Orthorhombic HfNbAl6 from first principles

This crystal was modelled from HfAl3 (I4/mmm) by replacing 50% of the Hf by Nb in an ordered pattern.

Method
VASP relaxed the cell in PBEsol, with PBE PAW potentials (Al, Nb_sv, Hf_pv), a 450 eV cutoff, Gaussian smearing of 0.1 eV. A copy was also relaxed with the machine-learned potential PET-OMAD-S.

Computing times, on virtual CPUs of a shared server
Method | k-points | Work | Runs | Total CPU time
PBEsol (VASP) | 9×9×7 | 3 cells of 8 atoms, relaxed, some with phonons, elastic constants and thermal expansion | 132 | 30 h
PET-OMAD-S | n/a | 3 cells of 8 atoms, relaxed, some with phonons, elastic constants and thermal expansion | 101 | 1.1 min
This crystal was computed as one of a series. A total includes any relaxation, mostly from another method's geometry, and further runs for band edges, spin states, other properties or references, whose cells and meshes can differ.

The density of states is a broadened average over interpolated bands, and can be 20% or more from the value at the Fermi level itself.

Structure
data_HfNbAl6
_symmetry_space_group_name_H-M 'Cmmm'
_symmetry_Int_Tables_number 65
_cell_length_a 5.468
_cell_length_b 8.704
_cell_length_c 5.47
_cell_angle_alpha 90
_cell_angle_beta 90
_cell_angle_gamma 90
loop_
_atom_site_label
_atom_site_fract_x
_atom_site_fract_y
_atom_site_fract_z
Al1 0 0 0.5
Al2 0 0.5 0
Al3 0.25 0.25 0.2483
Nb1 0 0 0
Hf1 0 0.5 0.5

Properties
Formation energy (eV/atom): PBEsol gives −0.407, PET-OMAD-S gives −0.393
Volume per atom (Å³): PBEsol gives 16.27, PET-OMAD-S gives 16.29
Bulk modulus (GPa): PET-OMAD-S gives 112
Density of states within 0.4 eV of E_F (states/eV per atom): PBEsol gives 0.27

It has no band gap in PBEsol, and the states at the Fermi level are mainly Nb d and Hf d.

Stability
At 0 K, PET-OMAD-S finds no imaginary vibration in a supercell of 64 atoms. Its PBEsol energy of mixing from HfAl3 and NbAl3 in the I4/mmm structure is +8 meV/atom.